Relaxed structures: PbSn4SeTe4

In PbSn4SeTe4, every Pb atom was replaced by Mg or Zn. Each began in the structure of PbSn4SeTe4, and the atoms and the lattice relaxed within its symmetry.

PbSn4SeTe4 (I4mm), relaxed in SG4 (VASP):
{"group": "I4mm", "cell": {"a": 4.41, "c": 31.105}, "sites": [["Pb", "2a", 0, 0, 0.0017], ["Se", "2a", 0, 0, 0.3002], ["Sn", "2a", 0, 0, 0.2054], ["Sn", "2a", 0, 0, 0.3951], ["Sn", "2a", 0, 0, 0.5991], ["Sn", "2a", 0, 0, 0.7995], ["Te", "2a", 0, 0, 0.1039], ["Te", "2a", 0, 0, 0.4974], ["Te", "2a", 0, 0, 0.6993], ["Te", "2a", 0, 0, 0.8984]]}

PbSn4SeTe4 (I4mm), relaxed in AM05 (VASP):
{"group": "I4mm", "cell": {"a": 4.44, "c": 31.304}, "sites": [["Pb", "2a", 0, 0, 0.0015], ["Se", "2a", 0, 0, 0.2999], ["Sn", "2a", 0, 0, 0.2054], ["Sn", "2a", 0, 0, 0.3955], ["Sn", "2a", 0, 0, 0.5997], ["Sn", "2a", 0, 0, 0.7997], ["Te", "2a", 0, 0, 0.1034], ["Te", "2a", 0, 0, 0.4975], ["Te", "2a", 0, 0, 0.6995], ["Te", "2a", 0, 0, 0.8979]]}

MgSn4SeTe4 (I4mm), relaxed in r2SCAN (our DFT code):
{"group": "I4mm", "cell": {"a": 4.423, "c": 31.049}, "sites": [["Mg", "2a", 0, 0, 0.0005], ["Se", "2a", 0, 0, 0.2988], ["Sn", "2a", 0, 0, 0.2058], ["Sn", "2a", 0, 0, 0.3998], ["Sn", "2a", 0, 0, 0.5975], ["Sn", "2a", 0, 0, 0.8], ["Te", "2a", 0, 0, 0.0952], ["Te", "2a", 0, 0, 0.498], ["Te", "2a", 0, 0, 0.6999], ["Te", "2a", 0, 0, 0.9045]]}

MgSn4SeTe4 (I4mm), relaxed in PBEsol (our DFT code):
{"group": "I4mm", "cell": {"a": 4.366, "c": 30.646}, "sites": [["Mg", "2a", 0, 0, 0.0007], ["Se", "2a", 0, 0, 0.3001], ["Sn", "2a", 0, 0, 0.2046], ["Sn", "2a", 0, 0, 0.3978], ["Sn", "2a", 0, 0, 0.5975], ["Sn", "2a", 0, 0, 0.8005], ["Te", "2a", 0, 0, 0.0971], ["Te", "2a", 0, 0, 0.4981], ["Te", "2a", 0, 0, 0.6994], ["Te", "2a", 0, 0, 0.9041]]}

MgSn4SeTe4 (I4mm), relaxed in AM05 (VASP):
{"group": "I4mm", "cell": {"a": 4.375, "c": 30.704}, "sites": [["Mg", "2a", 0, 0, 0.0008], ["Se", "2a", 0, 0, 0.3], ["Sn", "2a", 0, 0, 0.2049], ["Sn", "2a", 0, 0, 0.398], ["Sn", "2a", 0, 0, 0.5973], ["Sn", "2a", 0, 0, 0.8004], ["Te", "2a", 0, 0, 0.097], ["Te", "2a", 0, 0, 0.498], ["Te", "2a", 0, 0, 0.6995], ["Te", "2a", 0, 0, 0.9042]]}

MgSn4SeTe4 (I4mm), relaxed in HSE06 (our DFT code):
{"group": "I4mm", "cell": {"a": 4.415, "c": 30.983}, "sites": [["Mg", "2a", 0, 0, 0.0006], ["Se", "2a", 0, 0, 0.2987], ["Sn", "2a", 0, 0, 0.2057], ["Sn", "2a", 0, 0, 0.4], ["Sn", "2a", 0, 0, 0.5972], ["Sn", "2a", 0, 0, 0.7999], ["Te", "2a", 0, 0, 0.0953], ["Te", "2a", 0, 0, 0.498], ["Te", "2a", 0, 0, 0.6999], ["Te", "2a", 0, 0, 0.9048]]}

MgSn4SeTe4 (I4mm), relaxed in HISS (our DFT code):
{"group": "I4mm", "cell": {"a": 4.41, "c": 30.976}, "sites": [["Mg", "2a", 0, 0, 0.0006], ["Se", "2a", 0, 0, 0.2978], ["Sn", "2a", 0, 0, 0.2063], ["Sn", "2a", 0, 0, 0.401], ["Sn", "2a", 0, 0, 0.5975], ["Sn", "2a", 0, 0, 0.7996], ["Te", "2a", 0, 0, 0.0947], ["Te", "2a", 0, 0, 0.4978], ["Te", "2a", 0, 0, 0.7], ["Te", "2a", 0, 0, 0.9046]]}

MgSn4SeTe4 (I4mm), relaxed in LDA (CP2K):
{"group": "I4mm", "cell": {"a": 4.342, "c": 30.494}, "sites": [["Mg", "2a", 0, 0, 0.0002], ["Se", "2a", 0, 0, 0.3002], ["Sn", "2a", 0, 0, 0.2052], ["Sn", "2a", 0, 0, 0.3978], ["Sn", "2a", 0, 0, 0.598], ["Sn", "2a", 0, 0, 0.8005], ["Te", "2a", 0, 0, 0.0974], ["Te", "2a", 0, 0, 0.4981], ["Te", "2a", 0, 0, 0.6994], ["Te", "2a", 0, 0, 0.9032]]}

ZnSn4SeTe4 (I4mm), unstable to distortion according to a learned potential, relaxed in r2SCAN (our DFT code):
{"group": "I4mm", "cell": {"a": 4.412, "c": 30.69}, "sites": [["Se", "2a", 0, 0, 0.2979], ["Sn", "2a", 0, 0, 0.2052], ["Sn", "2a", 0, 0, 0.4012], ["Sn", "2a", 0, 0, 0.5957], ["Sn", "2a", 0, 0, 0.8008], ["Te", "2a", 0, 0, 0.0915], ["Te", "2a", 0, 0, 0.4981], ["Te", "2a", 0, 0, 0.7004], ["Te", "2a", 0, 0, 0.9085], ["Zn", "2a", 0, 0, 0.0007]]}

ZnSn4SeTe4 (I4mm), unstable to distortion according to a learned potential, relaxed in PBEsol (our DFT code):
{"group": "I4mm", "cell": {"a": 4.34, "c": 30.281}, "sites": [["Se", "2a", 0, 0, 0.2995], ["Sn", "2a", 0, 0, 0.2031], ["Sn", "2a", 0, 0, 0.3985], ["Sn", "2a", 0, 0, 0.5967], ["Sn", "2a", 0, 0, 0.8021], ["Te", "2a", 0, 0, 0.0944], ["Te", "2a", 0, 0, 0.4981], ["Te", "2a", 0, 0, 0.6995], ["Te", "2a", 0, 0, 0.907], ["Zn", "2a", 0, 0, 0.001]]}

ZnSn4SeTe4 (I4mm), unstable to distortion according to a learned potential, relaxed in SG4 (VASP):
{"group": "I4mm", "cell": {"a": 4.316, "c": 30.143}, "sites": [["Se", "2a", 0, 0, 0.2996], ["Sn", "2a", 0, 0, 0.2027], ["Sn", "2a", 0, 0, 0.3978], ["Sn", "2a", 0, 0, 0.5968], ["Sn", "2a", 0, 0, 0.8023], ["Te", "2a", 0, 0, 0.095], ["Te", "2a", 0, 0, 0.4981], ["Te", "2a", 0, 0, 0.6993], ["Te", "2a", 0, 0, 0.9071], ["Zn", "2a", 0, 0, 0.0012]]}

ZnSn4SeTe4 (I4mm), unstable to distortion according to a learned potential, relaxed in AM05 (VASP):
{"group": "I4mm", "cell": {"a": 4.349, "c": 30.332}, "sites": [["Se", "2a", 0, 0, 0.2994], ["Sn", "2a", 0, 0, 0.2034], ["Sn", "2a", 0, 0, 0.3987], ["Sn", "2a", 0, 0, 0.5965], ["Sn", "2a", 0, 0, 0.8019], ["Te", "2a", 0, 0, 0.0942], ["Te", "2a", 0, 0, 0.4981], ["Te", "2a", 0, 0, 0.6995], ["Te", "2a", 0, 0, 0.9071], ["Zn", "2a", 0, 0, 0.001]]}

ZnSn4SeTe4 (I4mm), unstable to distortion according to a learned potential, relaxed in r2SCAN+rVV10 (our DFT code):
{"group": "I4mm", "cell": {"a": 4.376, "c": 30.463}, "sites": [["Se", "2a", 0, 0, 0.2986], ["Sn", "2a", 0, 0, 0.2041], ["Sn", "2a", 0, 0, 0.4], ["Sn", "2a", 0, 0, 0.5963], ["Sn", "2a", 0, 0, 0.8015], ["Te", "2a", 0, 0, 0.093], ["Te", "2a", 0, 0, 0.4981], ["Te", "2a", 0, 0, 0.6998], ["Te", "2a", 0, 0, 0.9076], ["Zn", "2a", 0, 0, 0.0009]]}

ZnSn4SeTe4 (I4mm), unstable to distortion according to a learned potential, relaxed in HSE06 (our DFT code):
{"group": "I4mm", "cell": {"a": 4.408, "c": 30.66}, "sites": [["Se", "2a", 0, 0, 0.2979], ["Sn", "2a", 0, 0, 0.2053], ["Sn", "2a", 0, 0, 0.4012], ["Sn", "2a", 0, 0, 0.5955], ["Sn", "2a", 0, 0, 0.8005], ["Te", "2a", 0, 0, 0.0916], ["Te", "2a", 0, 0, 0.498], ["Te", "2a", 0, 0, 0.7003], ["Te", "2a", 0, 0, 0.9087], ["Zn", "2a", 0, 0, 0.0008]]}

ZnSn4SeTe4 (I4mm), unstable to distortion according to a learned potential, relaxed in HISS (our DFT code):
{"group": "I4mm", "cell": {"a": 4.408, "c": 30.646}, "sites": [["Se", "2a", 0, 0, 0.297], ["Sn", "2a", 0, 0, 0.2059], ["Sn", "2a", 0, 0, 0.4024], ["Sn", "2a", 0, 0, 0.595], ["Sn", "2a", 0, 0, 0.7998], ["Te", "2a", 0, 0, 0.0904], ["Te", "2a", 0, 0, 0.4981], ["Te", "2a", 0, 0, 0.7009], ["Te", "2a", 0, 0, 0.9098], ["Zn", "2a", 0, 0, 0.0007]]}

ZnSn4SeTe4 (I4mm), unstable to distortion according to a learned potential, relaxed in LDA (CP2K):
{"group": "I4mm", "cell": {"a": 4.306, "c": 30.137}, "sites": [["Se", "2a", 0, 0, 0.2998], ["Sn", "2a", 0, 0, 0.203], ["Sn", "2a", 0, 0, 0.3983], ["Sn", "2a", 0, 0, 0.5971], ["Sn", "2a", 0, 0, 0.8022], ["Te", "2a", 0, 0, 0.0949], ["Te", "2a", 0, 0, 0.4983], ["Te", "2a", 0, 0, 0.6994], ["Te", "2a", 0, 0, 0.9062], ["Zn", "2a", 0, 0, 0.0009]]}
